Relaxed structures: CdZn4S3Te2

Films of CdZn4S3Te2 with (010) faces were cut to different thicknesses. Each has the bulk's composition, and bare surfaces. Indices refer to the conventional cell of the ordered crystal (Imm2). The in-plane lattice was held at the bulk's, and all atoms relaxed.

The (010) surface of CdZn4S3Te2 (Imm2), 4.1 Å film, relaxed in r2SCAN:
20
Lattice="4.0684 0 0 0 28.8103 0 0 0 15.0364" pbc="T T F"
Te 0 4.256 3.874
Cd 2.034 3.007 5.206
Te 0 26.614 5.381
Zn 0 6.184 5.561
S 2.034 6.931 6.346
Zn 0 0.169 6.385
S 0 10.25 6.436
Zn 2.034 9.167 6.473
Zn 2.034 25.87 6.729
S 2.034 1.186 6.835
S 0 15.591 8.201
Zn 0 11.464 8.307
Zn 0 23.573 8.563
S 2.034 24.655 8.601
Zn 2.034 14.574 8.652
S 0 21.336 8.69
Zn 2.034 20.589 9.475
Te 2.034 12.209 9.655
Cd 0 17.413 9.83
Te 2.034 18.661 11.163

The (010) surface of CdZn4S3Te2 (Imm2), 4.1 Å film, relaxed in PBEsol:
20
Lattice="4.0367 0 0 0 28.6084 0 0 0 15.0364" pbc="T T F"
Te 0 4.238 3.879
Cd 2.018 2.988 5.2
Te 0 26.415 5.41
Zn 0 6.132 5.591
Zn 0 0.173 6.378
S 2.018 6.867 6.398
S 0 10.189 6.384
Zn 2.018 9.098 6.46
S 2.018 1.195 6.834
Zn 2.018 25.683 6.773
S 0 15.5 8.202
Zn 0 11.379 8.264
S 0 21.171 8.638
Zn 0 23.402 8.576
Zn 2.018 14.477 8.658
S 2.018 24.494 8.652
Zn 2.018 20.436 9.446
Te 2.018 12.11 9.626
Cd 0 17.292 9.837
Te 2.018 18.543 11.157

The (010) surface of CdZn4S3Te2 (Imm2), 6.1 Å film, relaxed in r2SCAN:
30
Lattice="4.0684 0 0 0 28.8103 0 0 0 17.0728" pbc="T T F"
Te 0 4.574 6.152
Te 0 27.3 6.195
S 0 15.582 6.382
S 0 9.742 6.528
S 0 21.916 6.499
Zn 2.034 14.588 6.83
Cd 2.034 2.929 6.875
Zn 2.034 20.896 6.878
Zn 2.034 8.755 6.975
Zn 2.034 25.99 6.953
S 2.034 1.059 8.536
Zn 0 5.755 8.536
S 2.034 7.062 8.536
Zn 0 10.943 8.536
Te 2.034 12.614 8.536
Cd 0 16.942 8.536
Te 2.034 18.883 8.536
Zn 0 23.056 8.536
S 2.034 24.339 8.536
Zn 0 28.569 8.536
Zn 2.034 8.755 10.098
Zn 2.034 25.99 10.119
Cd 2.034 2.929 10.198
Zn 2.034 14.588 10.242
Zn 2.034 20.896 10.194
S 0 9.742 10.545
S 0 21.916 10.573
S 0 15.582 10.69
Te 0 4.574 10.921
Te 0 27.3 10.877

The (010) surface of CdZn4S3Te2 (Imm2), 6.1 Å film, relaxed in PBEsol:
30
Lattice="4.0367 0 0 0 28.6084 0 0 0 17.0728" pbc="T T F"
Te 0 4.545 6.163
Te 0 27.114 6.207
S 0 15.494 6.379
S 0 9.697 6.526
S 0 21.753 6.499
Zn 2.018 14.501 6.85
Cd 2.018 2.915 6.909
Zn 2.018 20.732 6.899
Zn 2.018 8.71 6.999
Zn 2.018 25.805 6.98
S 2.018 1.045 8.536
Zn 0 5.706 8.536
S 2.018 7.007 8.536
Zn 0 10.867 8.536
Te 2.018 12.53 8.536
Cd 0 16.804 8.536
Te 2.018 18.724 8.536
Zn 0 22.866 8.536
S 2.018 24.143 8.536
Zn 0 28.358 8.536
Zn 2.018 8.71 10.074
Zn 2.018 25.805 10.092
Cd 2.018 2.915 10.164
Zn 2.018 14.501 10.223
Zn 2.018 20.732 10.174
S 0 9.697 10.547
S 0 21.753 10.574
S 0 15.494 10.694
Te 0 4.545 10.909
Te 0 27.114 10.866

The (010) surface of CdZn4S3Te2 (Imm2), 6.1 Å film, relaxed in HSE06:
30
Lattice="4.0884 0 0 0 28.9677 0 0 0 17.0728" pbc="T T F"
Te 0 4.579 6.147
Te 0 27.457 6.192
S 0 15.681 6.389
S 0 9.799 6.524
S 0 22.02 6.494
Zn 2.044 14.667 6.807
Zn 2.044 20.986 6.849
Cd 2.044 2.942 6.851
Zn 2.044 26.127 6.93
Zn 2.044 8.798 6.953
S 2.044 1.092 8.536
Zn 0 5.785 8.536
S 2.044 7.103 8.536
Zn 0 11.018 8.536
Te 2.044 12.697 8.536
Cd 0 17.052 8.536
Te 2.044 18.981 8.536
Zn 0 23.179 8.536
S 2.044 24.475 8.536
Zn 0 28.747 8.536
Zn 2.044 8.798 10.12
Zn 2.044 26.127 10.143
Cd 2.044 2.942 10.222
Zn 2.044 20.986 10.224
Zn 2.044 14.667 10.266
S 0 9.799 10.549
S 0 22.02 10.579
S 0 15.681 10.684
Te 0 4.579 10.925
Te 0 27.457 10.881

The (010) surface of CdZn4S3Te2 (Imm2), 8.1 Å film, relaxed in r2SCAN:
40
Lattice="4.0684 0 0 0 28.8103 0 0 0 19.1091" pbc="T T F"
S 0 15.674 5.874
Te 0 4.382 6.244
S 0 9.595 6.244
Zn 2.034 14.707 6.371
S 0 22.151 6.637
Te 0 27.261 6.613
Zn 2.034 8.713 6.878
Zn 2.034 21.117 6.965
Cd 2.034 2.934 7.354
Zn 2.034 26.018 7.514
Zn 0 11.089 7.995
Te 2.034 12.73 8.046
Cd 0 17.056 7.971
Zn 0 5.857 8.389
Te 2.034 18.933 8.359
S 2.034 7.139 8.541
Zn 0 23.076 8.755
Zn 0 28.647 8.835
S 2.034 1.109 9.031
S 2.034 24.321 9.024
S 0 9.916 10.085
S 0 15.514 10.079
Zn 2.034 14.242 10.275
Zn 2.034 8.67 10.354
S 0 21.545 10.568
Te 0 4.528 10.75
Zn 2.034 20.262 10.721
Cd 2.034 2.651 11.138
Zn 2.034 25.494 11.114
Te 0 27.136 11.063
Zn 0 11.613 11.595
Cd 0 17.339 11.756
Zn 0 6.712 12.144
Zn 0 23.118 12.231
S 2.034 7.746 12.472
Te 2.034 12.856 12.496
Zn 0 0.302 12.738
Te 2.034 18.787 12.865
S 2.034 24.001 12.865
S 2.034 1.269 13.235

The (010) surface of CdZn4S3Te2 (Imm2), 8.1 Å film, relaxed in PBEsol:
40
Lattice="4.0367 0 0 0 28.6084 0 0 0 19.1091" pbc="T T F"
S 0 15.582 5.891
S 0 9.541 6.25
Te 0 4.343 6.26
Zn 2.018 14.615 6.411
S 0 21.997 6.643
Te 0 27.078 6.619
Zn 2.018 8.662 6.909
Zn 2.018 20.959 6.99
Cd 2.018 2.921 7.39
Zn 2.018 25.845 7.541
Zn 0 11.008 8.01
Cd 0 16.929 7.988
Te 2.018 12.643 8.071
Zn 0 5.806 8.395
Te 2.018 18.789 8.381
S 2.018 7.079 8.549
Zn 0 22.903 8.758
Zn 0 28.446 8.833
S 2.018 1.098 9.037
S 2.018 24.142 9.031
S 0 9.838 10.078
S 0 15.402 10.072
Zn 2.018 14.142 10.277
Zn 2.018 8.599 10.351
S 0 21.383 10.56
Te 0 4.485 10.729
Zn 2.018 20.11 10.714
Te 0 26.947 11.038
Cd 2.018 2.625 11.121
Zn 2.018 25.312 11.099
Zn 0 11.54 11.568
Cd 0 17.226 11.719
Zn 0 6.655 12.119
Zn 0 22.966 12.2
S 2.018 7.693 12.466
Te 2.018 12.774 12.49
Zn 0 0.311 12.698
Te 2.018 18.647 12.849
S 2.018 23.845 12.859
S 2.018 1.278 13.218
